Relaxed structures from a DFT study of Ti on Ge's site in Ge (Fd-3m); neutral

They can include metastable forms, forms that only their symmetry keeps from distorting, and reference structures, such as a clean host or a free molecule. Many lattices were held, and may come from another functional.

A supercell with the defect (63 Ge and 1 Ti atoms), relaxed in r2SCAN:
64
Lattice="0 0 11.3609 0 -11.3609 0 11.3609 0 0" pbc="T T T"
Ti 0.704 -10.658 0.724
Ge 6.381 -10.66 0.723
Ge 3.556 -7.805 0.718
Ge 9.207 -7.806 0.728
Ge 0.7 -4.98 0.723
Ge 6.382 -4.98 0.723
Ge 3.557 -2.155 0.727
Ge 9.207 -2.153 0.717
Ge 4.961 -9.24 2.142
Ge 2.119 -6.401 2.141
Ge 7.793 -6.391 2.146
Ge 4.971 -3.569 2.145
Ge 10.642 -3.558 2.141
Ge 7.802 -0.718 2.142
Ge 10.608 -9.208 2.177
Ge 2.157 -0.753 2.176
Ge 3.558 -10.664 3.578
Ge 9.206 -10.656 3.578
Ge 0.696 -7.805 3.578
Ge 6.379 -7.82 3.563
Ge 3.539 -4.982 3.562
Ge 9.222 -4.977 3.562
Ge 0.706 -2.153 3.577
Ge 6.384 -2.139 3.562
Ge 2.12 -9.242 4.982
Ge 7.792 -9.237 4.992
Ge 4.96 -6.4 4.983
Ge 10.639 -6.39 4.992
Ge 2.123 -3.568 4.992
Ge 7.801 -3.56 4.983
Ge 4.972 -0.722 4.993
Ge 10.643 -0.718 4.983
Ge 0.7 -10.66 6.403
Ge 6.382 -10.661 6.404
Ge 3.54 -7.821 6.401
Ge 9.222 -7.82 6.405
Ge 0.7 -4.979 6.403
Ge 6.38 -4.98 6.403
Ge 3.54 -2.139 6.404
Ge 9.222 -2.139 6.401
Ge 4.971 -9.237 7.814
Ge 10.643 -9.24 7.824
Ge 2.124 -6.39 7.814
Ge 7.801 -6.4 7.823
Ge 4.96 -3.559 7.823
Ge 10.638 -3.569 7.815
Ge 2.12 -0.718 7.824
Ge 7.792 -0.723 7.815
Ge 3.557 -10.656 9.228
Ge 9.207 -10.665 9.228
Ge 0.705 -7.804 9.228
Ge 6.384 -7.821 9.244
Ge 3.54 -4.977 9.244
Ge 9.221 -4.982 9.244
Ge 0.696 -2.154 9.228
Ge 6.379 -2.139 9.244
Ge 2.156 -9.206 10.629
Ge 10.61 -0.751 10.631
Ge 7.802 -9.241 10.664
Ge 4.971 -6.39 10.661
Ge 10.642 -6.401 10.665
Ge 2.119 -3.559 10.665
Ge 7.792 -3.569 10.661
Ge 4.961 -0.718 10.664

A supercell with the defect (215 Ge and 1 Ti atoms), relaxed in r2SCAN:
216
Lattice="0 0 17.0413 0 -17.0413 0 17.0413 0 0" pbc="T T T"
Ti 0.711 -16.332 0.709
Ge 6.391 -16.332 0.709
Ge 12.072 -16.332 0.709
Ge 3.569 -13.474 0.704
Ge 9.231 -13.491 0.709
Ge 14.894 -13.474 0.715
Ge 0.711 -10.651 0.709
Ge 6.4 -10.643 0.711
Ge 12.063 -10.643 0.707
Ge 3.551 -7.811 0.709
Ge 9.231 -7.811 0.709
Ge 14.911 -7.811 0.709
Ge 0.711 -4.971 0.709
Ge 6.4 -4.98 0.707
Ge 12.063 -4.98 0.711
Ge 3.569 -2.148 0.715
Ge 9.231 -2.131 0.709
Ge 14.894 -2.148 0.704
Ge 4.97 -14.911 2.131
Ge 10.65 -14.911 2.131
Ge 2.129 -12.07 2.131
Ge 7.811 -12.07 2.131
Ge 13.475 -12.055 2.133
Ge 4.97 -9.229 2.131
Ge 10.646 -9.226 2.132
Ge 16.331 -9.23 2.131
Ge 2.129 -6.39 2.131
Ge 7.814 -6.394 2.132
Ge 13.49 -6.391 2.131
Ge 4.985 -3.565 2.133
Ge 10.649 -3.55 2.131
Ge 16.331 -3.549 2.131
Ge 7.81 -0.709 2.131
Ge 13.491 -0.709 2.131
Ge 16.295 -14.875 2.166
Ge 2.165 -0.745 2.166
Ge 9.231 -16.332 3.55
Ge 6.391 -13.492 3.549
Ge 3.551 -10.652 3.549
Ge 0.711 -7.811 3.55
Ge 14.912 -4.971 3.549
Ge 12.072 -2.131 3.549
Ge 3.569 -16.338 3.567
Ge 14.894 -16.326 3.567
Ge 0.705 -13.474 3.567
Ge 12.069 -13.491 3.55
Ge 9.231 -10.651 3.551
Ge 14.911 -10.649 3.55
Ge 6.392 -7.812 3.551
Ge 12.071 -7.811 3.551
Ge 3.552 -4.974 3.55
Ge 9.232 -4.972 3.551
Ge 0.716 -2.148 3.567
Ge 6.394 -2.132 3.55
Ge 2.129 -14.911 4.971
Ge 7.811 -14.91 4.972
Ge 13.475 -14.908 4.986
Ge 4.969 -12.071 4.971
Ge 10.649 -12.069 4.972
Ge 16.329 -12.055 4.986
Ge 2.13 -9.229 4.972
Ge 7.81 -9.23 4.972
Ge 13.489 -9.229 4.972
Ge 4.971 -6.391 4.972
Ge 10.65 -6.39 4.972
Ge 16.33 -6.391 4.972
Ge 2.132 -3.565 4.986
Ge 7.811 -3.551 4.972
Ge 13.491 -3.549 4.971
Ge 4.985 -0.711 4.986
Ge 10.649 -0.71 4.972
Ge 16.331 -0.709 4.971
Ge 0.711 -16.332 6.39
Ge 6.4 -16.33 6.399
Ge 12.063 -16.334 6.399
Ge 3.551 -13.492 6.39
Ge 9.231 -13.491 6.39
Ge 14.911 -13.491 6.392
Ge 6.391 -10.652 6.389
Ge 12.071 -10.651 6.39
Ge 0.713 -10.643 6.399
Ge 3.552 -7.812 6.39
Ge 9.231 -7.811 6.39
Ge 14.911 -7.811 6.39
Ge 0.709 -4.98 6.399
Ge 6.392 -4.971 6.39
Ge 12.072 -4.971 6.389
Ge 3.552 -2.132 6.392
Ge 9.232 -2.132 6.39
Ge 14.912 -2.131 6.39
Ge 4.97 -14.91 7.812
Ge 10.646 -14.909 7.815
Ge 16.331 -14.911 7.812
Ge 2.13 -12.07 7.812
Ge 7.81 -12.069 7.811
Ge 13.489 -12.069 7.812
Ge 4.97 -9.23 7.811
Ge 10.65 -9.23 7.811
Ge 16.329 -9.226 7.815
Ge 2.131 -6.394 7.815
Ge 7.81 -6.39 7.811
Ge 13.49 -6.39 7.811
Ge 4.971 -3.551 7.812
Ge 10.65 -3.55 7.811
Ge 16.33 -3.55 7.812
Ge 2.129 -0.709 7.812
Ge 7.814 -0.711 7.815
Ge 13.49 -0.71 7.812
Ge 3.551 -16.332 9.23
Ge 9.231 -16.332 9.23
Ge 14.911 -16.332 9.23
Ge 0.711 -13.491 9.23
Ge 6.392 -13.491 9.23
Ge 12.071 -13.491 9.231
Ge 3.552 -10.651 9.23
Ge 9.231 -10.651 9.23
Ge 14.911 -10.651 9.231
Ge 0.711 -7.811 9.23
Ge 6.391 -7.811 9.23
Ge 12.071 -7.811 9.23
Ge 3.552 -4.972 9.231
Ge 9.231 -4.971 9.23
Ge 14.911 -4.972 9.23
Ge 0.711 -2.131 9.23
Ge 6.392 -2.132 9.231
Ge 12.071 -2.132 9.23
Ge 7.814 -14.909 10.648
Ge 2.131 -9.226 10.648
Ge 16.329 -6.394 10.648
Ge 10.646 -0.711 10.648
Ge 2.129 -14.911 10.651
Ge 13.49 -14.91 10.65
Ge 4.971 -12.069 10.651
Ge 10.65 -12.069 10.652
Ge 16.33 -12.07 10.65
Ge 7.81 -9.23 10.651
Ge 13.49 -9.23 10.652
Ge 4.97 -6.39 10.652
Ge 10.65 -6.39 10.651
Ge 2.13 -3.55 10.65
Ge 7.81 -3.55 10.652
Ge 13.489 -3.551 10.651
Ge 4.97 -0.71 10.65
Ge 16.331 -0.709 10.651
Ge 0.711 -16.332 12.07
Ge 6.4 -16.334 12.062
Ge 12.063 -16.33 12.062
Ge 3.552 -13.491 12.068
Ge 9.232 -13.491 12.07
Ge 14.912 -13.492 12.07
Ge 6.392 -10.651 12.07
Ge 12.072 -10.652 12.071
Ge 0.709 -10.643 12.062
Ge 3.552 -7.811 12.07
Ge 9.231 -7.811 12.07
Ge 14.911 -7.812 12.07
Ge 0.713 -4.98 12.062
Ge 6.391 -4.971 12.071
Ge 12.071 -4.971 12.07
Ge 3.551 -2.131 12.07
Ge 9.231 -2.132 12.07
Ge 14.911 -2.132 12.068
Ge 4.985 -14.908 13.477
Ge 10.649 -14.91 13.491
Ge 16.331 -14.911 13.492
Ge 2.132 -12.055 13.477
Ge 7.811 -12.069 13.491
Ge 13.491 -12.071 13.492
Ge 4.971 -9.229 13.491
Ge 10.65 -9.23 13.491
Ge 16.33 -9.229 13.491
Ge 2.13 -6.391 13.491
Ge 7.81 -6.39 13.491
Ge 13.489 -6.391 13.491
Ge 10.649 -3.551 13.491
Ge 16.329 -3.565 13.477
Ge 4.969 -3.549 13.492
Ge 2.129 -0.709 13.492
Ge 7.811 -0.71 13.491
Ge 13.475 -0.711 13.477
Ge 3.569 -16.326 14.893
Ge 9.231 -16.332 14.91
Ge 14.894 -16.338 14.893
Ge 0.716 -13.474 14.893
Ge 6.394 -13.491 14.91
Ge 12.072 -13.492 14.911
Ge 9.232 -10.651 14.91
Ge 14.912 -10.652 14.911
Ge 3.552 -10.649 14.91
Ge 0.711 -7.811 14.91
Ge 6.392 -7.811 14.91
Ge 12.071 -7.812 14.91
Ge 3.551 -4.971 14.911
Ge 9.231 -4.972 14.91
Ge 14.911 -4.974 14.91
Ge 0.705 -2.148 14.893
Ge 6.391 -2.131 14.911
Ge 12.069 -2.132 14.91
Ge 2.165 -14.875 16.297
Ge 7.81 -14.911 16.332
Ge 13.491 -14.911 16.332
Ge 4.985 -12.055 16.33
Ge 10.649 -12.07 16.331
Ge 16.331 -12.07 16.332
Ge 2.129 -9.23 16.332
Ge 7.814 -9.226 16.33
Ge 13.49 -9.229 16.331
Ge 4.97 -6.391 16.331
Ge 10.646 -6.394 16.33
Ge 16.331 -6.39 16.332
Ge 7.811 -3.55 16.331
Ge 13.475 -3.565 16.33
Ge 2.129 -3.549 16.332
Ge 4.97 -0.709 16.332
Ge 10.65 -0.709 16.332
Ge 16.295 -0.745 16.297

A supercell with the defect (63 Ge and 1 Ti atoms), relaxed in HSE06 with r2SCAN's correction to the forces for the k-mesh:
64
Lattice="0 0 11.3504 0 -11.3504 0 11.3504 0 0" pbc="T T T"
Ti 0.708 -10.64 0.71
Ge 6.385 -10.641 0.709
Ge 3.561 -7.789 0.706
Ge 9.207 -7.789 0.716
Ge 0.709 -4.966 0.709
Ge 6.386 -4.966 0.709
Ge 3.565 -2.146 0.709
Ge 9.209 -2.141 0.705
Ge 4.965 -9.221 2.129
Ge 2.124 -6.385 2.129
Ge 7.793 -6.373 2.132
Ge 4.974 -3.555 2.13
Ge 10.64 -3.544 2.129
Ge 7.804 -0.706 2.129
Ge 10.601 -9.183 2.17
Ge 2.166 -0.745 2.159
Ge 6.384 -7.804 3.546
Ge 3.547 -4.968 3.544
Ge 9.224 -4.965 3.546
Ge 6.388 -2.129 3.544
Ge 3.561 -10.643 3.56
Ge 9.207 -10.636 3.563
Ge 0.704 -7.788 3.562
Ge 0.712 -2.14 3.56
Ge 2.124 -9.222 4.966
Ge 7.792 -9.218 4.977
Ge 4.964 -6.383 4.966
Ge 10.638 -6.373 4.977
Ge 2.129 -3.554 4.973
Ge 7.802 -3.546 4.966
Ge 4.975 -0.71 4.974
Ge 10.64 -0.705 4.967
Ge 0.71 -10.641 6.385
Ge 6.386 -10.642 6.384
Ge 3.547 -7.806 6.382
Ge 9.224 -7.804 6.385
Ge 0.711 -4.966 6.384
Ge 6.385 -4.967 6.383
Ge 3.548 -2.128 6.383
Ge 9.224 -2.129 6.382
Ge 4.975 -9.22 7.795
Ge 10.641 -9.221 7.806
Ge 2.13 -6.376 7.795
Ge 7.803 -6.384 7.804
Ge 10.638 -3.557 7.795
Ge 4.965 -3.546 7.803
Ge 2.128 -0.708 7.803
Ge 7.795 -0.712 7.796
Ge 3.566 -10.641 9.205
Ge 9.21 -10.644 9.209
Ge 0.713 -7.789 9.21
Ge 6.388 -7.806 9.222
Ge 3.548 -4.966 9.221
Ge 9.224 -4.97 9.222
Ge 0.709 -2.147 9.203
Ge 6.385 -2.129 9.221
Ge 2.166 -9.191 10.605
Ge 7.804 -9.222 10.645
Ge 4.975 -6.376 10.639
Ge 10.64 -6.385 10.646
Ge 7.795 -3.555 10.639
Ge 2.127 -3.547 10.642
Ge 4.967 -0.708 10.642
Ge 10.611 -0.747 10.603

A supercell with the defect (63 Ge and 1 Ti atoms), relaxed in PBEsol with r2SCAN's correction to the forces for the k-mesh:
64
Lattice="0 0 11.4023 0 -11.4023 0 11.4023 0 0" pbc="T T T"
Ti 0.714 -10.691 0.712
Ge 6.415 -10.691 0.712
Ge 3.577 -7.827 0.707
Ge 9.252 -7.827 0.717
Ge 0.714 -4.989 0.712
Ge 6.415 -4.989 0.712
Ge 3.577 -2.152 0.717
Ge 9.252 -2.152 0.707
Ge 4.986 -9.265 2.137
Ge 2.135 -6.414 2.137
Ge 7.829 -6.404 2.142
Ge 4.996 -3.571 2.142
Ge 10.69 -3.561 2.137
Ge 7.84 -0.71 2.137
Ge 10.667 -9.242 2.161
Ge 2.159 -0.734 2.161
Ge 3.577 -10.695 3.576
Ge 9.252 -10.686 3.576
Ge 0.709 -7.827 3.576
Ge 6.412 -7.841 3.561
Ge 3.563 -4.992 3.561
Ge 9.266 -4.987 3.561
Ge 0.718 -2.152 3.576
Ge 6.418 -2.138 3.561
Ge 2.135 -9.265 4.988
Ge 7.829 -9.26 4.998
Ge 4.988 -6.413 4.989
Ge 10.685 -6.404 4.998
Ge 2.14 -3.571 4.998
Ge 7.838 -3.562 4.989
Ge 4.996 -0.715 4.998
Ge 10.69 -0.71 4.988
Ge 0.714 -10.691 6.413
Ge 6.415 -10.691 6.413
Ge 3.563 -7.841 6.41
Ge 9.266 -7.841 6.416
Ge 0.714 -4.989 6.413
Ge 6.415 -4.989 6.413
Ge 3.563 -2.138 6.416
Ge 9.266 -2.138 6.41
Ge 4.996 -9.26 7.831
Ge 10.69 -9.265 7.842
Ge 2.14 -6.404 7.831
Ge 7.838 -6.413 7.84
Ge 4.988 -3.562 7.84
Ge 10.685 -3.571 7.831
Ge 2.135 -0.71 7.842
Ge 7.829 -0.715 7.831
Ge 3.577 -10.686 9.25
Ge 9.252 -10.695 9.25
Ge 0.718 -7.827 9.25
Ge 6.418 -7.841 9.264
Ge 3.563 -4.987 9.264
Ge 9.266 -4.992 9.264
Ge 0.709 -2.152 9.25
Ge 6.412 -2.138 9.264
Ge 7.84 -9.265 10.692
Ge 2.159 -9.242 10.669
Ge 4.996 -6.404 10.687
Ge 10.69 -6.414 10.692
Ge 2.135 -3.561 10.692
Ge 7.829 -3.571 10.687
Ge 4.986 -0.71 10.692
Ge 10.667 -0.734 10.669
